Tetragonal Ir8Li3HgGe4 from first principles

This crystal was modelled from Co2ZnGe (P4/mmm) by replacing 75% of the Zn by Li in an ordered pattern, then replacing Co by Ir, then replacing Zn by Hg.

Method
Structure relaxed by r2SCAN in our DFT code. Relaxed separately: the hybrid HSE06 (our DFT code) and PBEsol (our DFT code).

Computing times, on virtual CPUs of a shared AMD EPYC server
Method | k-points | One run
r2SCAN (our DFT code) | 6×6×6 | 87 s on 1 CPU
r2SCAN (VASP) | 6×6×6 | not given
PBEsol (our DFT code) | 6×6×6 | 64 s on 1 CPU
mBEEF (VASP) | 6×6×6 | not given
r2SCAN+SOC (our DFT code) | 6×6×6 | 1.7 min on 2 CPUs
HSE06 (our DFT code) | 6×6×6 | 82 s on 12 CPUs
One run is the wall time to compute the 16-atom cell from scratch, at fixed geometry with those k-points, plus any analysis of its bands, orbitals and charges, which differs between methods.

HSE06 tends to make a metal's bands too wide and its moments too large, so a GGA is often nearer to measurement. The density of states is a broadened average over interpolated bands, and can be 20% or more from the value at the Fermi level itself.

Structure
{"space_group": "I4/mmm (No. 139)", "abc_angstrom": [6.036, 6.036, 12.22], "angles": [90, 90, 90], "sites": [["Ir", "16m", 0.2534, 0.2534, 0.1334], ["Li", "2b", 0, 0, 0.5], ["Li", "4c", 0, 0.5, 0], ["Hg", "2a", 0, 0, 0], ["Ge", "4e", 0, 0, 0.2539], ["Ge", "4d", 0, 0.5, 0.25]]}

Properties
Property | Method and value
Formation energy (eV/atom) | r2SCAN gives −0.103, HSE06 gives −0.225, PBEsol gives −0.107
Volume per atom (Å³) | r2SCAN gives 13.91, HSE06 gives 13.77, PBEsol gives 13.73
Bulk modulus (GPa) | PBEsol gives 179
Density of states within 0.4 eV of E_F (states/eV per atom) | r2SCAN gives 0.23, HSE06 gives 0.18, PBEsol gives 0.26
Shear modulus (GPa) | PBEsol gives 69
Debye temperature from elasticity (K) | PBEsol gives 295

It has no band gap in r2SCAN, and the states at the Fermi level are mainly Ir d. It has none in HSE06 either. With 7×7×7 k-points in place of 6×6×6, r2SCAN gives a density of states within 0.4 eV of E_F of 0.21 states/eV per atom.

Stability
At 0 K, PBEsol finds no imaginary vibration at the zone centre.